Relaxed structures: SnGe3Si6

In SnGe3Si6, one Si atom in 42 (site 6 of 6) was replaced by P or As. All runs used one cell of 70 atoms, in which the atoms and the lattice relaxed.

SnGe3Si6 (R3m), relaxed in PBEsol:
{"group": "R3m", "cell": {"a": 3.964, "c": 48.718}, "sites": [["Ge", "3a", 0, 0, 0.3531], ["Ge", "3a", 0, 0, 0.4992], ["Ge", "3a", 0, 0, 0.7038], ["Si", "3a", 0, 0, 0.1015], ["Si", "3a", 0, 0, 0.1497], ["Si", "3a", 0, 0, 0.5486], ["Si", "3a", 0, 0, 0.7531], ["Si", "3a", 0, 0, 0.8969], ["Si", "3a", 0, 0, 0.945], ["Sn", "3a", 0, 0, 0.2992]]}

P substituting for Si (site 6 of 6) in SnGe3Si6 (R3m), 1 in 42, relaxed in PBEsol:
70
Lattice="-9.9601 3.471 0.014 -7.9277 -6.8253 0.005 5.9434 1.1286 16.1413" pbc="T T T"
Ge -11.917 -4.53 0.985
Ge -7.924 -4.545 0.976
Ge -13.902 -1.09 1.011
Ge -9.94 -1.096 0.985
Ge -5.968 -1.128 0.998
Ge -1.984 -1.125 0.995
Ge -7.963 2.318 0.987
Ge -9.921 -5.65 1.825
Ge -7.97 -2.262 1.823
Ge -3.972 -2.267 1.817
Ge -15.9 -2.219 1.829
Ge -11.91 -2.247 1.835
Ge -9.955 1.192 1.826
Ge -5.98 1.165 1.819
Si -5.928 -5.687 4.209
Si -7.947 -2.262 4.227
Si -3.968 -2.257 4.208
Si -11.933 -2.235 4.241
Si -5.988 1.148 4.214
Si -9.964 1.198 4.22
Si -1.985 1.157 4.225
Si -13.923 -3.388 4.93
P -9.942 -3.381 4.915
Si -5.958 -3.403 4.923
Si -7.99 0.036 4.926
Si -3.995 0.034 4.922
Si 0.006 0.018 4.918
Si -11.944 0.064 4.93
Si -9.938 -3.383 7.237
Si -5.95 -3.398 7.261
Si -1.988 -3.412 7.254
Si -7.958 0.04 7.265
Si -3.985 0.014 7.261
Si -0.005 -0.004 7.255
Si -5.995 3.459 7.263
Ge -3.972 -4.55 8.021
Ge -7.945 -4.533 7.994
Ge -9.957 -1.086 8.001
Ge -5.977 -1.11 8.026
Ge -1.998 -1.126 8.022
Ge -7.981 2.326 8.031
Ge -4.007 2.308 7.996
Si -7.96 -4.525 10.406
Si -3.974 -4.55 10.422
Si -9.954 -1.107 10.413
Si -5.974 -1.108 10.427
Si -1.994 -1.13 10.423
Si -7.978 2.326 10.43
Si -3.988 2.316 10.408
Si -3.987 -2.259 11.14
Si -0.005 -2.284 11.128
Si -11.945 -2.227 11.145
Si -7.966 -2.241 11.141
Si 1.957 1.147 11.128
Si -5.985 1.186 11.138
Si -2.011 1.162 11.136
Si -3.976 -2.266 13.478
Si 0.013 -2.294 13.471
Si -11.932 -2.237 13.483
Si -7.956 -2.248 13.48
Si 1.964 1.135 13.47
Si -5.974 1.184 13.481
Si -1.998 1.155 13.474
Sn -5.977 -3.394 14.501
Sn -1.994 -3.411 14.494
Sn -7.963 0.043 14.519
Sn -4 0.031 14.501
Sn -0.03 0 14.507
Sn 3.952 0.009 14.503
Sn -2.025 3.449 14.506

As substituting for Si (site 6 of 6) in SnGe3Si6 (R3m), 1 in 42, relaxed in PBEsol:
70
Lattice="-9.9455 3.3951 -0.0081 -7.9921 -6.8932 -0.0134 5.9965 1.1777 16.1829" pbc="T T T"
Ge -11.977 -4.626 0.954
Ge -7.98 -4.61 0.964
Ge -13.95 -1.196 0.961
Ge -9.966 -1.177 0.965
Ge -5.982 -1.169 0.97
Ge -1.999 -1.154 0.971
Ge -7.961 2.256 0.965
Ge -9.978 -5.75 1.783
Ge -15.935 -2.348 1.796
Ge -11.954 -2.334 1.787
Ge -7.975 -2.316 1.797
Ge -3.987 -2.3 1.805
Ge -9.95 1.114 1.802
Ge -5.972 1.122 1.806
Si -5.995 -5.74 4.202
Si -12.032 -2.296 4.183
Si -7.891 -2.273 4.196
Si -3.98 -2.307 4.2
Si -9.951 1.117 4.199
Si -5.97 1.125 4.203
Si -1.999 1.056 4.193
Si -13.961 -3.485 4.914
As -9.959 -3.463 4.893
Si -5.953 -3.461 4.918
Si -11.933 -0.017 4.915
Si -7.954 0.002 4.918
Si -3.994 -0.02 4.925
Si 0.018 0.001 4.928
Si -9.964 -3.465 7.306
Si -5.976 -3.449 7.26
Si -2.002 -3.431 7.266
Si -7.955 -0.021 7.26
Si -3.981 -0.019 7.267
Si 0.004 -0.005 7.271
Si -5.965 3.419 7.268
Ge -7.957 -4.606 8.013
Ge -3.987 -4.581 8.031
Ge -9.949 -1.157 8.014
Ge -5.969 -1.16 8.03
Ge -1.985 -1.144 8.035
Ge -7.947 2.268 8.034
Ge -3.976 2.275 8.021
Si -7.978 -4.595 10.422
Si -3.989 -4.582 10.434
Si -9.952 -1.178 10.423
Si -5.968 -1.158 10.433
Si -1.986 -1.145 10.437
Si -7.948 2.267 10.436
Si -3.96 2.283 10.43
Si -11.942 -2.321 11.142
Si -7.959 -2.305 11.146
Si -3.975 -2.291 11.155
Si 0.009 -2.278 11.155
Si -5.953 1.134 11.15
Si -1.971 1.148 11.155
Si 2.01 1.164 11.159
Si -11.951 -2.329 13.482
Si -7.97 -2.314 13.485
Si -3.985 -2.298 13.494
Si -0.001 -2.288 13.496
Si -5.962 1.127 13.491
Si -1.981 1.141 13.495
Si 1.998 1.155 13.499
Sn -5.97 -3.44 14.511
Sn -1.986 -3.427 14.519
Sn -7.945 -0.018 14.514
Sn -3.964 -0.001 14.519
Sn 0.016 0.01 14.523
Sn 4 0.03 14.524
Sn -1.96 3.437 14.522
